Computed properties of In3Al3N4P2 (Cm)

In3Al3N4P2 was modelled from Ga3Al3N4P2 (Cm; itself made from AlN by substitution) by replacing Ga by In.

How was it computed?
VASP relaxed the cell in PBEsol, with PBE PAW potentials (N, Al, P, In_d), a 520 eV cutoff, Gaussian smearing of 0.1 eV. A copy was also relaxed with the machine-learned potential PET-OMat-S.

Computing times, on virtual CPUs of a shared server
Method | k-points | One run
PBEsol (VASP) | 10×10×4 | 3.6 min on 6 CPUs
LAK (VASP) | 10×10×4 | 6 min on 16 CPUs
PET-OMat-S | n/a | under 1 s on 1 CPU
One run is the wall time to compute the 12-atom cell from scratch, at fixed geometry with those k-points, plus any analysis of its bands, orbitals and charges, which differs between methods.

The density of states is a broadened average over interpolated bands, and can be 20% or more from the value at the Fermi level itself. The formation energy's elemental references include orthorhombic P.

Where are the atoms?
The crystal is monoclinic (Cm). Its primitive cell in extended XYZ format, in Å:
12
Lattice="0.909 -3.3169 0 5.8372 3.3827 0.0234 -2.2435 -0.6148 8.2628" pbc="T T T"
N 2.905 0.796 7.934
N 2.835 -1.006 0.187
N 0.365 0.1 1.741
N 3.735 1.024 2.314
Al 3.358 0.92 0.504
Al 3.469 -0.832 6.982
Al 0.955 -1.521 0.821
P 2.23 -1.172 5.006
P 5.152 -0.371 5.474
In 5.276 -0.337 2.921
In 0.275 -1.708 6.291
In 1.893 0.519 3.275

What is known of its stability?
At 0 K, PET-OMat-S finds no imaginary vibration in a supercell of 24 atoms.

What does the calculation predict?
Method | Formation energy (eV/atom) | Volume per atom (Å³) | Bulk modulus (GPa) | Density of states within 0.4 eV of E_F (states/eV per atom)
PBEsol | −0.438 | 15.46 | n/a | 0.08
PET-OMat-S | −0.402 | 15.94 | 108 | n/a

It has no band gap in PBEsol.